Relaxed structures: Pt4AuSn

Films of Pt4AuSn with (001) faces were cut to different thicknesses. Each has the bulk's composition, and bare surfaces. Indices refer to the conventional cell of the ordered crystal (P21/m). The in-plane lattice was held at the bulk's, and all atoms relaxed.

Pt4AuSn (P21/m), relaxed in PBEsol:
{"group": "P2_1/m", "cell": {"a": 4.833, "b": 5.763, "c": 6.934, "beta": 92.84}, "sites": [["Au", "2e", 0.1848, 0.75, 0.328], ["Pt", "2a", 0, 0, 0], ["Pt", "2e", 0.4967, 0.25, 0.003], ["Pt", "4f", 0.3153, 0.001, 0.6667], ["Sn", "2e", 0.187, 0.25, 0.3298]]}

The (001) surface of Pt4AuSn (P21/m), 6.9 Å film, relaxed in r2SCAN:
12
Lattice="4.8488 0 0 0 5.815 0 0 0 17.6159" pbc="T T F"
Au 1.187 4.361 6.252
Sn 1.184 1.454 6.447
Pt 3.61 2.935 6.595
Pt 3.61 5.787 6.595
Pt 0.344 0 8.808
Pt 2.771 1.454 8.798
Pt 0.344 2.907 8.808
Pt 2.766 4.361 8.818
Pt 1.928 0.028 11.021
Pt 1.928 2.88 11.021
Sn 4.353 4.361 11.169
Au 4.35 1.454 11.364

The (001) surface of Pt4AuSn (P21/m), 6.9 Å film, relaxed in PBEsol:
12
Lattice="4.8334 0 0 0 5.763 0 0 0 17.6159" pbc="T T F"
Au 1.162 4.322 6.324
Sn 1.163 1.441 6.436
Pt 3.577 2.908 6.607
Pt 3.577 5.737 6.607
Pt 0.343 0 8.808
Pt 2.773 1.441 8.803
Pt 0.343 2.882 8.808
Pt 2.748 4.322 8.813
Pt 1.943 0.026 11.009
Pt 1.943 2.855 11.009
Sn 4.357 4.322 11.18
Au 4.358 1.441 11.292

The (001) surface of Pt4AuSn (P21/m), 13.8 Å film, relaxed in r2SCAN:
24
Lattice="4.8488 0 0 0 5.815 0 0 0 24.5409" pbc="T T F"
Au 1.174 4.361 6.298
Sn 1.172 1.454 6.39
Pt 3.599 2.914 6.583
Pt 3.599 5.808 6.583
Pt 2.712 1.454 8.776
Pt 0.36 2.925 8.802
Pt 2.755 4.361 8.822
Pt 0.36 5.798 8.802
Au 4.392 1.454 11.043
Pt 1.965 0.006 11.139
Pt 1.965 2.901 11.139
Sn 4.375 4.361 11.061
Pt 3.917 2.914 13.401
Pt 3.917 5.809 13.401
Sn 1.507 1.454 13.479
Au 1.49 4.361 13.498
Pt 0.673 0.017 15.739
Pt 3.128 1.454 15.719
Pt 0.673 2.89 15.739
Pt 3.17 4.361 15.765
Pt 2.283 0.007 17.957
Pt 2.283 2.901 17.957
Au 4.709 1.454 18.243
Sn 4.71 4.361 18.151

The (001) surface of Pt4AuSn (P21/m), 13.8 Å film, relaxed in PBEsol:
24
Lattice="4.8334 0 0 0 5.763 0 0 0 24.5409" pbc="T T F"
Sn 1.165 1.441 6.402
Au 1.163 4.322 6.361
Pt 3.578 2.892 6.617
Pt 3.578 5.752 6.617
Pt 2.73 1.441 8.805
Pt 0.37 2.89 8.814
Pt 2.75 4.322 8.838
Pt 0.37 5.754 8.814
Pt 1.976 0.009 11.134
Au 4.394 1.441 11.063
Pt 1.976 2.872 11.134
Sn 4.381 4.322 11.071
Pt 3.887 2.891 13.407
Pt 3.887 5.754 13.407
Sn 1.483 1.441 13.47
Au 1.469 4.322 13.478
Pt 0.66 0.009 15.727
Pt 3.114 1.441 15.703
Pt 0.66 2.873 15.727
Pt 3.133 4.322 15.736
Pt 2.285 0.011 17.924
Pt 2.285 2.871 17.924
Sn 4.699 4.322 18.139
Au 4.7 1.441 18.18

The (001) surface of Pt4AuSn (P21/m), 20.8 Å film, relaxed in r2SCAN:
36
Lattice="4.8488 0 0 0 5.815 0 0 0 31.4658" pbc="T T F"
Au 1.194 4.361 6.284
Sn 1.191 1.454 6.368
Pt 3.618 2.914 6.551
Pt 3.618 5.808 6.551
Pt 2.733 1.454 8.747
Pt 0.376 2.925 8.776
Pt 2.777 4.361 8.792
Pt 0.376 5.797 8.776
Au 4.411 1.454 11.02
Pt 1.987 0.006 11.103
Pt 1.987 2.902 11.103
Sn 4.397 4.361 11.05
Sn 1.507 1.454 13.443
Pt 3.925 2.908 13.386
Pt 3.925 5.814 13.386
Au 1.5 4.361 13.464
Pt 0.689 0 15.733
Pt 3.081 1.454 15.702
Pt 0.689 2.907 15.733
Pt 3.145 4.361 15.764
Au 4.727 1.454 18.002
Sn 4.719 4.361 18.023
Pt 2.302 0.001 18.08
Pt 2.302 2.907 18.08
Sn 1.83 1.454 20.416
Pt 4.239 2.913 20.363
Au 1.816 4.361 20.446
Pt 4.239 5.809 20.363
Pt 1.002 0.017 22.689
Pt 3.45 1.454 22.674
Pt 1.002 2.89 22.689
Pt 3.493 4.361 22.719
Pt 2.608 0.007 24.915
Pt 2.608 2.901 24.915
Sn 0.187 4.361 25.097
Au 0.184 1.454 25.182

The (001) surface of Pt4AuSn (P21/m), 20.8 Å film, relaxed in PBEsol:
36
Lattice="4.8334 0 0 0 5.763 0 0 0 31.4658" pbc="T T F"
Sn 1.188 1.441 6.396
Au 1.187 4.322 6.362
Pt 3.602 2.892 6.603
Pt 3.602 5.752 6.603
Pt 2.753 1.441 8.794
Pt 0.388 2.89 8.809
Pt 2.774 4.322 8.825
Pt 0.388 5.754 8.809
Pt 2.003 0.009 11.116
Au 4.418 1.441 11.062
Pt 2.003 2.873 11.116
Sn 4.406 4.322 11.077
Pt 3.9 2.885 13.413
Pt 3.9 5.76 13.413
Sn 1.494 1.441 13.451
Au 1.485 4.322 13.461
Pt 0.687 0 15.733
Pt 3.084 1.441 15.713
Pt 0.687 2.882 15.733
Pt 3.123 4.322 15.752
Au 4.722 1.441 18.005
Sn 4.713 4.322 18.014
Pt 2.307 0.003 18.053
Pt 2.307 2.878 18.053
Pt 4.204 2.89 20.35
Pt 4.204 5.754 20.35
Sn 1.801 1.441 20.388
Au 1.789 4.322 20.404
Pt 3.433 1.441 22.641
Pt 0.985 0.009 22.657
Pt 0.985 2.873 22.657
Pt 3.453 4.322 22.671
Pt 2.605 0.011 24.862
Pt 2.605 2.871 24.862
Au 0.186 1.441 25.104
Sn 0.186 4.322 25.069
